Tetragonal In2ZrTi from first principles

In2ZrTi was derived from Mg2ZrTi (P4mm) by replacing Mg by In.

Method
The geometry is from r2SCAN (our DFT code, 500 eV cutoff) under symmetry constraints. Values from the hybrid HSE06 (our DFT code) follow a separate relaxation.

Computing times, on virtual CPUs of a shared AMD EPYC server
Method | k-points | One run
r2SCAN (our DFT code) | 12×12×4 | 54 s on 1 CPU
r2SCAN+rVV10 (VASP) | 12×12×4 | not given
HSE06 (our DFT code) | 10×10×3 | 54 s on 2 CPUs
One run is the wall time to compute the 4-atom cell from scratch, at fixed geometry with those k-points, plus any analysis of its bands, orbitals and charges, which differs between methods.

A machine-learned potential finds that this structure, once disturbed, distorts and gains at least 57 meV per atom. The plasma energy is the unscreened one, from the bands' slopes on the Fermi surface, which was sampled on a fine grid of its own, and not on the k-mesh. It is not the plasmon's energy, which is shifted by transitions between bands. Among metals that have been measured, Drude fits to optical data mostly come within 10% of such values for simple and noble metals. They are up to about 40% lower for transition metals and their compounds, and lower still for strongly correlated ones. The mean over directions is a root mean square. The product ρλ of resistivity and mean free path follows from the Fermi surface alone, which was sampled on a fine grid of its own, and not on the k-mesh. It assumes one mean free path λ for all electrons, and gives neither ρ nor λ by itself. The smaller it is, the less resistivity a thin film's or wire's surfaces add. As a guide to real films it is rough: among metals that have been measured, fits to resistivity against thickness match it for some, and are larger for most, at times tenfold. The mean over directions is a harmonic one, and can be far from the value in any one direction: here the values in the basal plane and along c differ by a factor of up to 1.6. HSE06 tends to make a metal's bands too wide and its moments too large, so a GGA is often nearer to measurement.

Structure
The crystal is tetragonal (P4mm). Its primitive cell in fractional coordinates:
a, b, c = 3.09, 3.09, 9.078 Å; α, β, γ = 90°, 90°, 90°
In 0 0 0.9876
In 0.5 0.5 0.2662
Ti 0.5 0.5 0.7565
Zr 0 0 0.5301

Stability
At 0 K, PBEsol in our DFT code finds it unstable against strain, though HSE06 finds no imaginary vibration at the zone centre.

Properties
Property | r2SCAN | HSE06
Formation energy (eV/atom) | −0.088 | −0.065
Volume per atom (Å³) | 21.67 | 21.77
Drude plasma energy (mean over directions), in eV | 3.91 | n/a
Resistivity times mean free path, ρλ (mean over directions), in 10⁻¹⁶ Ω m² | 13.7 | n/a

It has no band gap in r2SCAN, and the states at the Fermi level are mainly Ti d and Zr d. It has none in HSE06 either.